Relaxed structures: V2MoO8

In a sheet of V2MoO8, a fraction x of the V atoms was replaced by Ta. Every composition used one cell of 11 atoms with 2 of these sites, and the atoms and the in-plane lattice relaxed.

A sheet of V2MoO8, relaxed in r2SCAN+D3(BJ):
11
Lattice="-1.7996 -9.2576 0 3.5992 0 0 0 0 17.2489" pbc="T T F"
O 0 -3.851 6.512
V 0 -3.988 8.069
O 1.8 -4.356 8.521
O 1.8 -7.92 8.569
O 0 -5.887 8.617
O 1.8 -0.514 8.554
O 0 -2.363 8.766
V 1.8 -6.239 9.118
Mo 0 -0.493 9.112
O 1.8 -6.27 10.679
O 0 -0.403 10.771

A sheet of TaVMoO8, relaxed in r2SCAN (doubtful):
11
Lattice="-1.8471 -9.4754 0 3.6942 0 0 0 0 17.4494" pbc="T T F"
O 0 -3.862 6.508
V 0 -4.011 8.064
O 1.847 -4.403 8.473
O 0 -5.976 8.612
O 1.847 -8.245 8.843
O 0 -2.421 8.754
O 1.847 -0.63 8.912
Ta 1.847 -6.346 9.23
Mo 0 -0.577 9.343
O 1.847 -6.198 10.932
O 0 -0.611 11

A sheet of TaVMoO8, relaxed in PBE:
11
Lattice="-1.8636 -9.5085 0 3.7272 0 0 0 0 17.4494" pbc="T T F"
O 0 -3.945 6.432
V 0 -4.031 8.007
O 1.864 -4.414 8.435
O 0 -2.401 8.63
O 0 -5.984 8.651
O 1.864 -0.621 8.935
O 1.864 -8.259 8.952
Ta 1.864 -6.334 9.277
Mo 0 -0.592 9.35
O 1.864 -6.12 10.987
O 0 -0.73 11.016

A sheet of TaVMoO8, relaxed in r2SCAN+D3(BJ):
11
Lattice="-1.8445 -9.4628 0 3.6889 0 0 0 0 17.4494" pbc="T T F"
O 0 -3.845 6.51
V 0 -4.005 8.065
O 1.844 -4.398 8.474
O 0 -5.971 8.606
O 1.844 -8.235 8.833
O 0 -2.423 8.769
O 1.844 -0.632 8.909
Ta 1.844 -6.34 9.228
Mo 0 -0.577 9.345
O 1.844 -6.195 10.931
O 0 -0.601 11.003

A sheet of Ta2MoO8, relaxed in r2SCAN:
11
Lattice="-1.8808 -9.739 0 3.7617 0 0 0 0 17.5588" pbc="T T F"
O 0 -4.109 6.407
Ta 0 -4.115 8.116
O 1.881 -4.558 8.634
O 0 -2.304 8.688
O 0 -6.165 8.765
O 1.881 -8.444 8.89
O 1.881 -0.518 9.055
Ta 1.881 -6.59 9.321
Mo 0 -0.541 9.393
O 1.881 -6.496 11.024
O 0 -0.642 11.049

A sheet of Ta2MoO8, relaxed in PBE:
11
Lattice="-1.8958 -9.7821 0 3.7916 0 0 0 0 17.5588" pbc="T T F"
O 0 -4.146 6.355
Ta 0 -4.133 8.078
O 1.896 -4.575 8.596
O 0 -2.303 8.631
O 0 -6.183 8.779
O 1.896 -8.477 8.954
O 1.896 -0.523 9.077
Ta 1.896 -6.602 9.343
Mo 0 -0.557 9.402
O 1.896 -6.466 11.058
O 0 -0.716 11.068

A sheet of Ta2MoO8, relaxed in r2SCAN+D3(BJ):
11
Lattice="-1.8789 -9.7251 0 3.7579 0 0 0 0 17.5588" pbc="T T F"
O 0 -4.107 6.407
Ta 0 -4.11 8.116
O 1.879 -4.549 8.639
O 0 -2.3 8.686
O 0 -6.157 8.766
O 1.879 -8.431 8.882
O 1.879 -0.516 9.052
Ta 1.879 -6.581 9.324
Mo 0 -0.539 9.392
O 1.879 -6.493 11.028
O 0 -0.638 11.049
